Relaxed structures: Si5C

The amount of Sb in Si5C was varied, by putting it in place of one Si atom (site 5 of 10) in cells of 36, 24 and 12 atoms. In each cell the atoms and the lattice relaxed.

Si5C (Cm), relaxed in r2SCAN (VASP):
{"group": "Cm", "cell": {"a": 11.763, "b": 3.582, "c": 10.229, "beta": 114.48}, "sites": [["C", "2a", 0.001, 0, 0.2327], ["C", "2a", 0.1735, 0.5, 0.1046], ["Si", "2a", 0.0063, 0, 0.7715], ["Si", "2a", 0.0232, 0.5, 0.1426], ["Si", "2a", 0.142, 0, 0.4161], ["Si", "2a", 0.1578, 0.5, 0.5635], ["Si", "2a", 0.1691, 0, 0.0027], ["Si", "2a", 0.3207, 0.5, 0.791], ["Si", "2a", 0.3332, 0, 0.3991], ["Si", "2a", 0.3353, 0, 0.9359], ["Si", "2a", 0.3434, 0.5, 0.2625], ["Si", "2a", 0.4943, 0, 0.6279]]}

Si5C (Cm), relaxed in PBEsol (VASP):
{"group": "Cm", "cell": {"a": 11.716, "b": 3.565, "c": 10.217, "beta": 114.3}, "sites": [["C", "2a", 0.0002, 0, 0.2297], ["C", "2a", 0.1743, 0.5, 0.1058], ["Si", "2a", 0.0082, 0, 0.7753], ["Si", "2a", 0.0237, 0.5, 0.1427], ["Si", "2a", 0.1404, 0, 0.4126], ["Si", "2a", 0.1568, 0.5, 0.5617], ["Si", "2a", 0.1701, 0, 0.0071], ["Si", "2a", 0.3192, 0.5, 0.7893], ["Si", "2a", 0.3337, 0, 0.3995], ["Si", "2a", 0.3352, 0, 0.9365], ["Si", "2a", 0.3444, 0.5, 0.2608], ["Si", "2a", 0.4938, 0, 0.6289]]}

Sb substituting for Si (site 5 of 10) in Si5C (Cm), 3.33% Sb, relaxed in r2SCAN (VASP):
36
Lattice="5.9113 -5.4814 0.0056 5.9113 5.4814 0.0056 -4.2905 0 9.2891" pbc="T T T"
Si 1.958 0 0.041
C 7.744 0 0.862
C 1.596 -1.829 0.969
C 1.596 1.829 0.969
Si 5.556 -3.74 1.351
Si 5.556 3.74 1.351
Sb 5.574 0 1.469
C -0.945 0 2.178
C 4.831 -2.174 2.256
C 4.831 2.174 2.256
Si 8.901 0 2.446
Si 2.89 -1.907 2.462
Si 2.89 1.907 2.462
Si 8.087 -1.785 3.718
Si 2.288 0 3.665
Si 8.087 1.785 3.718
Si 5.757 -1.89 3.905
Si -0.05 0 3.881
Si 5.757 1.89 3.905
Si 5.319 0 5.168
Si 5.373 -3.688 5.274
Si 5.373 3.688 5.274
Si 3.15 -3.676 5.835
Si 3.142 0 5.827
Si 3.15 3.676 5.835
Si 2.694 -1.83 7.135
Si 2.694 1.83 7.135
Si -3.263 0 7.162
Si 6.279 0 7.302
Si 0.428 -1.837 7.371
Si 0.428 1.837 7.371
Si -0.124 0 8.62
Si -0.015 -3.673 8.672
Si -0.015 3.673 8.672
Si 3.655 -1.843 9.276
Si 3.655 1.843 9.276

Sb substituting for Si (site 5 of 10) in Si5C (Cm), 3.33% Sb, relaxed in PBEsol (VASP):
36
Lattice="5.8839 -5.4713 0.0105 5.8839 5.4713 0.0105 -4.2629 0 9.2767" pbc="T T T"
Si 7.898 -1.842 0.028
Si 7.898 1.842 0.028
Si 1.945 0 0.079
C 7.708 0 0.873
C 1.593 -1.824 0.976
C 1.593 1.824 0.976
Si 5.542 -3.743 1.348
Si 5.542 3.743 1.348
Sb 5.549 0 1.508
C 4.809 -2.191 2.234
C -0.932 0 2.154
C 4.809 2.191 2.234
Si 2.892 -1.914 2.449
Si 8.877 0 2.435
Si 2.892 1.914 2.449
Si 8.048 -1.773 3.723
Si 2.302 0 3.656
Si 8.048 1.773 3.723
Si -0.036 0 3.849
Si 5.72 -1.897 3.881
Si 5.72 1.897 3.881
Si 5.29 0 5.134
Si 5.357 -3.691 5.267
Si 5.357 3.691 5.267
Si 3.133 -3.678 5.838
Si 3.119 0 5.834
Si 3.133 3.678 5.838
Si 2.7 -1.832 7.152
Si -3.245 0 7.186
Si 2.7 1.832 7.152
Si 6.233 0 7.274
Si 0.427 -1.833 7.365
Si 0.427 1.833 7.365
Si -0.114 0 8.632
Si -0.011 -3.675 8.664
Si -0.011 3.675 8.664

Sb substituting for Si (site 5 of 10) in Si5C (Cm), 5% Sb, relaxed in r2SCAN (VASP):
24
Lattice="-5.9322 1.841 0.0029 0.0021 7.3715 0.003 -1.615 -1.8476 -9.3005" pbc="T T T"
C -5.707 1.851 -8.449
C -5.947 5.509 -8.331
Si -1.981 3.685 -7.944
Sb -1.951 -0.012 -7.847
C -2.67 2.13 -7.028
C -2.685 5.238 -7.036
Si -4.598 1.912 -6.844
Si -4.649 5.453 -6.831
Si -5.394 3.675 -5.559
Si -5.285 7.372 -5.649
Si -1.776 1.902 -5.354
Si -1.712 5.468 -5.404
Si -2.199 -0.022 -4.127
Si -2.173 3.706 -3.987
Si -4.397 3.694 -3.453
Si -4.398 7.36 -3.479
Si -4.849 1.838 -2.167
Si -4.882 5.531 -2.153
Si -1.195 -0.032 -2.01
Si -1.219 3.708 -1.892
Si -1.718 1.802 -0.716
Si -1.641 5.561 -0.607
Si -3.918 1.82 0.002
Si -3.891 5.55 -0.024

Sb substituting for Si (site 5 of 10) in Si5C (Cm), 5% Sb, relaxed in PBEsol (VASP):
24
Lattice="-5.9034 1.8388 -0.0057 0.0031 7.3657 0.0032 -1.621 -1.8466 -9.2859" pbc="T T T"
Si -5.503 3.704 -9.277
Si -5.537 -0.034 -9.247
C -5.7 1.85 -8.431
C -5.923 5.504 -8.318
Si -1.964 3.682 -7.941
Sb -1.964 -0.01 -7.839
C -2.658 2.118 -7.045
C -2.672 5.242 -7.05
Si -4.576 1.911 -6.846
Si -4.621 5.446 -6.834
Si -5.252 7.366 -5.652
Si -5.37 3.67 -5.554
Si -1.781 1.901 -5.365
Si -1.705 5.461 -5.419
Si -2.197 -0.026 -4.146
Si -2.165 3.706 -3.994
Si -4.392 7.353 -3.468
Si -4.386 3.692 -3.439
Si -4.817 1.835 -2.144
Si -4.855 5.527 -2.129
Si -1.201 -0.036 -2.026
Si -1.229 3.707 -1.89
Si -1.728 1.795 -0.723
Si -1.637 5.561 -0.604

Sb substituting for Si (site 5 of 10) in Si5C (Cm), 10% Sb, relaxed in r2SCAN (VASP):
12
Lattice="0 -3.7727 0 -6.0062 1.8863 0.0111 -1.62 1.8863 -9.2898" pbc="T T T"
Si -5.562 0 -9.268
C -5.776 1.886 -8.408
Sb -1.983 0 -7.928
C -2.74 1.886 -6.956
Si -4.699 1.886 -6.785
Si -5.413 0 -5.587
Si -1.754 -1.886 -5.318
Si -2.229 0 -4.051
Si -4.451 0 -3.44
Si -4.902 -1.886 -2.145
Si -1.186 0 -1.98
Si -1.773 -1.886 -0.78

Sb substituting for Si (site 5 of 10) in Si5C (Cm), 10% Sb, relaxed in PBEsol (VASP):
12
Lattice="0 -3.7607 0 -5.9829 1.8804 0.0126 -1.6114 1.8804 -9.2782" pbc="T T T"
Si -5.549 0 -9.214
C -5.751 1.88 -8.388
Sb -1.971 0 -7.934
C -2.724 1.88 -6.964
Si -4.668 1.88 -6.779
Si -5.383 0 -5.579
Si -1.745 -1.88 -5.327
Si -2.223 0 -4.06
Si -4.441 0 -3.423
Si -4.868 -1.88 -2.115
Si -1.181 0 -1.989
Si -1.784 -1.88 -0.79
